Relaxed structures: WO3

Shear strain was applied to WO3 between [001] and [110]. The strain is the decrease of the right angle between them, in hundredths of a radian. Only the atoms relaxed in the strained cells.

WO3 (P4/nmm), relaxed in r2SCAN0 (our DFT code):
{"group": "P4/nmm", "origin": 2, "cell": {"a": 5.257, "c": 3.958}, "sites": [["O", "2c", 0.25, 0.25, 0.4931], ["O", "4d", 0, 0, 0], ["W", "2c", 0.25, 0.25, 0.9272]]}

WO3 (P4/nmm), relaxed in optB88-vdW (CP2K):
{"group": "P4/nmm", "origin": 2, "cell": {"a": 5.326, "c": 3.941}, "sites": [["O", "2c", 0.25, 0.25, 0.4903], ["O", "4d", 0, 0, 0], ["W", "2c", 0.25, 0.25, 0.9364]]}

WO3 (P4/nmm), +1.5% shear strain between [001] and [110], relaxed in HSE06 (our DFT code):
{"group": "C2/m", "cell": {"a": 7.468, "b": 7.468, "c": 3.977, "beta": 90.86}, "sites": [["O", "2a", 0, 0, 0], ["O", "2b", 0, 0.5, 0], ["O", "4e", 0.25, 0.25, 0], ["O", "4i", 0.2486, 0.5, 0.4949], ["W", "4i", 0.2495, 0.5, 0.9287]]}

WO3 (P4/nmm), +1.5% shear strain between [001] and [110], relaxed in PBEsol (our DFT code):
{"group": "C2/m", "cell": {"a": 7.516, "b": 7.516, "c": 3.933, "beta": 90.86}, "sites": [["O", "2a", 0, 0, 0], ["O", "2b", 0, 0.5, 0], ["O", "4e", 0.25, 0.25, 0], ["O", "4i", 0.2489, 0.5, 0.4894], ["W", "4i", 0.2496, 0.5, 0.9356]]}

WO3 (P4/nmm), +1.5% shear strain between [001] and [110], relaxed in r2SCAN (our DFT code):
{"group": "C2/m", "cell": {"a": 7.496, "b": 7.496, "c": 3.97, "beta": 90.86}, "sites": [["O", "2a", 0, 0, 0], ["O", "2b", 0, 0.5, 0], ["O", "4e", 0.25, 0.25, 0], ["O", "4i", 0.2487, 0.5, 0.4919], ["W", "4i", 0.2495, 0.5, 0.93]]}

WO3 (P4/nmm), +1.5% shear strain between [001] and [110], relaxed in AM05 (Quantum ESPRESSO):
{"group": "C2/m", "cell": {"a": 7.544, "b": 7.544, "c": 3.95, "beta": 90.86}, "sites": [["O", "2a", 0, 0, 0], ["O", "2b", 0, 0.5, 0], ["O", "4e", 0.25, 0.25, 0], ["O", "4i", 0.2489, 0.5, 0.49], ["W", "4i", 0.2496, 0.5, 0.9362]]}

WO3 (P4/nmm), +1.5% shear strain between [001] and [110], relaxed in vdW-DF3-opt1 (Quantum ESPRESSO):
{"group": "C2/m", "cell": {"a": 7.551, "b": 7.551, "c": 3.934, "beta": 90.86}, "sites": [["O", "2a", 0, 0, 0], ["O", "2b", 0, 0.5, 0], ["O", "4e", 0.25, 0.25, 0], ["O", "4i", 0.249, 0.5, 0.4865], ["W", "4i", 0.2496, 0.5, 0.9365]]}

WO3 (P4/nmm), +1.5% shear strain between [001] and [110], relaxed in r2SCAN0 (our DFT code):
{"group": "C2/m", "cell": {"a": 7.434, "b": 7.434, "c": 3.96, "beta": 90.86}, "sites": [["O", "2a", 0, 0, 0], ["O", "2b", 0, 0.5, 0], ["O", "4e", 0.25, 0.25, 0], ["O", "4i", 0.2486, 0.5, 0.4933], ["W", "4i", 0.2495, 0.5, 0.927]]}

WO3 (P4/nmm), +1.5% shear strain between [001] and [110], relaxed in optB88-vdW (CP2K):
{"group": "C2/m", "cell": {"a": 7.532, "b": 7.532, "c": 3.941, "beta": 90.86}, "sites": [["O", "2a", 0, 0, 0], ["O", "2b", 0, 0.5, 0], ["O", "4e", 0.25, 0.25, 0], ["O", "4i", 0.2485, 0.5, 0.4903], ["W", "4i", 0.2495, 0.5, 0.9364]]}

WO3 (P4/nmm), +3% shear strain between [001] and [110], relaxed in HSE06 (our DFT code):
{"group": "C2/m", "cell": {"a": 7.469, "b": 7.468, "c": 3.978, "beta": 91.72}, "sites": [["O", "2a", 0, 0, 0], ["O", "2b", 0, 0.5, 0], ["O", "4e", 0.25, 0.25, 0], ["O", "4i", 0.2472, 0.5, 0.495], ["W", "4i", 0.249, 0.5, 0.9288]]}

WO3 (P4/nmm), +3% shear strain between [001] and [110], relaxed in PBEsol (our DFT code):
{"group": "C2/m", "cell": {"a": 7.517, "b": 7.516, "c": 3.933, "beta": 91.72}, "sites": [["O", "2a", 0, 0, 0], ["O", "2b", 0, 0.5, 0], ["O", "4e", 0.25, 0.25, 0], ["O", "4i", 0.2477, 0.5, 0.4894], ["W", "4i", 0.2491, 0.5, 0.9356]]}

WO3 (P4/nmm), +3% shear strain between [001] and [110], relaxed in r2SCAN (our DFT code):
{"group": "C2/m", "cell": {"a": 7.497, "b": 7.496, "c": 3.97, "beta": 91.72}, "sites": [["O", "2a", 0, 0, 0], ["O", "2b", 0, 0.5, 0], ["O", "4e", 0.25, 0.25, 0], ["O", "4i", 0.2474, 0.5, 0.492], ["W", "4i", 0.249, 0.5, 0.9301]]}

WO3 (P4/nmm), +3% shear strain between [001] and [110], relaxed in AM05 (Quantum ESPRESSO):
{"group": "C2/m", "cell": {"a": 7.545, "b": 7.544, "c": 3.95, "beta": 91.72}, "sites": [["O", "2a", 0, 0, 0], ["O", "2b", 0, 0.5, 0], ["O", "4e", 0.25, 0.25, 0], ["O", "4i", 0.2477, 0.5, 0.4901], ["W", "4i", 0.2491, 0.5, 0.9363]]}

WO3 (P4/nmm), +3% shear strain between [001] and [110], relaxed in vdW-DF3-opt1 (Quantum ESPRESSO):
{"group": "C2/m", "cell": {"a": 7.552, "b": 7.551, "c": 3.935, "beta": 91.72}, "sites": [["O", "2a", 0, 0, 0], ["O", "2b", 0, 0.5, 0], ["O", "4e", 0.25, 0.25, 0], ["O", "4i", 0.248, 0.5, 0.4865], ["W", "4i", 0.2491, 0.5, 0.9365]]}

WO3 (P4/nmm), +3% shear strain between [001] and [110], relaxed in r2SCAN0 (our DFT code):
{"group": "C2/m", "cell": {"a": 7.435, "b": 7.434, "c": 3.961, "beta": 91.72}, "sites": [["O", "2a", 0, 0, 0], ["O", "2b", 0, 0.5, 0], ["O", "4e", 0.25, 0.25, 0], ["O", "4i", 0.2473, 0.5, 0.4934], ["W", "4i", 0.2489, 0.5, 0.9271]]}

WO3 (P4/nmm), +3% shear strain between [001] and [110], relaxed in optB88-vdW (CP2K):
{"group": "C2/m", "cell": {"a": 7.533, "b": 7.532, "c": 3.942, "beta": 91.72}, "sites": [["O", "2a", 0, 0, 0], ["O", "2b", 0, 0.5, 0], ["O", "4e", 0.25, 0.25, 0], ["O", "4i", 0.2474, 0.5, 0.4903], ["W", "4i", 0.2491, 0.5, 0.9363]]}

WO3 (P4/nmm), +4.5% shear strain between [001] and [110], relaxed in HSE06 (our DFT code) (doubtful: two programs disagree under PBEsol):
{"group": "C2/m", "cell": {"a": 7.47, "b": 7.468, "c": 3.978, "beta": 92.58}, "sites": [["O", "2a", 0, 0, 0], ["O", "2b", 0, 0.5, 0], ["O", "4e", 0.25, 0.25, 0], ["O", "4i", 0.2458, 0.5, 0.4951], ["W", "4i", 0.2484, 0.5, 0.9289]]}

WO3 (P4/nmm), +4.5% shear strain between [001] and [110], relaxed in PBEsol (our DFT code) (doubtful: two programs disagree under PBEsol):
{"group": "C2/m", "cell": {"a": 7.518, "b": 7.516, "c": 3.933, "beta": 92.58}, "sites": [["O", "2a", 0, 0, 0], ["O", "2b", 0, 0.5, 0], ["O", "4e", 0.25, 0.25, 0], ["O", "4i", 0.2466, 0.5, 0.4895], ["W", "4i", 0.2487, 0.5, 0.9356]]}

WO3 (P4/nmm), +4.5% shear strain between [001] and [110], relaxed in r2SCAN (our DFT code) (doubtful: two programs disagree under PBEsol):
{"group": "C2/m", "cell": {"a": 7.498, "b": 7.496, "c": 3.971, "beta": 92.58}, "sites": [["O", "2a", 0, 0, 0], ["O", "2b", 0, 0.5, 0], ["O", "4e", 0.25, 0.25, 0], ["O", "4i", 0.2461, 0.5, 0.4921], ["W", "4i", 0.2485, 0.5, 0.9301]]}

WO3 (P4/nmm), +4.5% shear strain between [001] and [110], relaxed in AM05 (Quantum ESPRESSO):
{"group": "C2/m", "cell": {"a": 7.546, "b": 7.544, "c": 3.951, "beta": 92.58}, "sites": [["O", "2a", 0, 0, 0], ["O", "2b", 0, 0.5, 0], ["O", "4e", 0.25, 0.25, 0], ["O", "4i", 0.2466, 0.5, 0.4902], ["W", "4i", 0.2487, 0.5, 0.9363]]}

WO3 (P4/nmm), +4.5% shear strain between [001] and [110], relaxed in vdW-DF3-opt1 (Quantum ESPRESSO):
{"group": "C2/m", "cell": {"a": 7.553, "b": 7.551, "c": 3.935, "beta": 92.58}, "sites": [["O", "2a", 0, 0, 0], ["O", "2b", 0, 0.5, 0], ["O", "4e", 0.25, 0.25, 0], ["O", "4i", 0.247, 0.5, 0.4866], ["W", "4i", 0.2487, 0.5, 0.9365]]}

WO3 (P4/nmm), +4.5% shear strain between [001] and [110], relaxed in r2SCAN0 (our DFT code):
{"group": "C2/m", "cell": {"a": 7.436, "b": 7.434, "c": 3.961, "beta": 92.58}, "sites": [["O", "2a", 0, 0, 0], ["O", "2b", 0, 0.5, 0], ["O", "4e", 0.25, 0.25, 0], ["O", "4i", 0.2459, 0.5, 0.4935], ["W", "4i", 0.2484, 0.5, 0.9272]]}

WO3 (P4/nmm), +4.5% shear strain between [001] and [110], relaxed in optB88-vdW (CP2K):
{"group": "C2/m", "cell": {"a": 7.534, "b": 7.532, "c": 3.942, "beta": 92.58}, "sites": [["O", "2a", 0, 0, 0], ["O", "2b", 0, 0.5, 0], ["O", "4e", 0.25, 0.25, 0], ["O", "4i", 0.2464, 0.5, 0.4904], ["W", "4i", 0.2486, 0.5, 0.9364]]}
